Computed properties of FeRuSi8 (Cmmm)

FeRuSi8 was derived from CoSi4 (I4/mmm) by replacing Co by Fe, then replacing 50% of the Fe by Mn in an ordered pattern, then replacing Mn by Ru.

Method
We optimised the atoms and lattice with plane-wave PBEsol, keeping the symmetry. For comparison we relaxed it with the hybrid HSE06, the machine-learned potential SevenNet-0 and r2SCAN.

Computing times, on virtual CPUs of a shared Intel Xeon server
Method | k-points | One run
PBEsol | 7×7×7 | 79 s on 1 CPU
r2SCAN | 7×7×7 | 2.3 min on 1 CPU
HSE06 | 7×7×7 | 2.5 min on 6 CPUs
SevenNet-0 | n/a | 2.5 s on 1 CPU
One run is the wall time to compute the 10-atom cell from scratch, at fixed geometry with those k-points, plus any analysis of its bands, orbitals and charges, which differs between methods.

The properties listed below are for a state with no moment on Fe. HSE06 tends to make a metal's bands too wide and its moments too large, so a GGA is often nearer to measurement. The density of states is a broadened average over interpolated bands, and can be 20% or more from the value at the Fermi level itself.

Properties
Property | PBEsol | HSE06 | SevenNet-0 | r2SCAN
Formation energy (eV/atom) | −0.241 | −0.058 | −0.278 | −0.073
Volume per atom (Å³) | 14.69 | 14.67 | 14.76 | 14.84
Bulk modulus (GPa) | 155 | n/a | 111 | 154
Density of states at E_F (states/eV per atom) | 0.36 | 0.27 | n/a | 0.34
Shear modulus (GPa) | 71 | n/a | 21 | 78
Debye temperature from elasticity (K) | 551 | n/a | 307 | 577
Highest phonon at Γ (cm⁻¹) | 469 | 482 | 403 | 467

It has no band gap in PBEsol, and the states at the Fermi level are mainly Si p and Fe d. It has none in HSE06 either.

Stability
At 0 K, PBEsol finds it unstable, with imaginary vibration at the zone centre (down to 72i cm⁻¹).

Structure
The crystal is orthorhombic (Cmmm). Its primitive cell in extended XYZ format, in Å:
10
Lattice="3.7689 3.7689 0 -3.7657 3.7657 0 -1.8845 -1.8845 5.1763" pbc="T T T"
Si 0.006 1.941 1.402
Si -0.002 5.594 1.402
Si -1.879 0.056 3.774
Si -1.887 3.71 3.774
Si 1.828 3.763 1.402
Si -1.825 3.771 1.402
Si -0.056 1.879 3.774
Si -3.71 1.887 3.774
Ru 0 0 0
Fe 0.002 3.767 0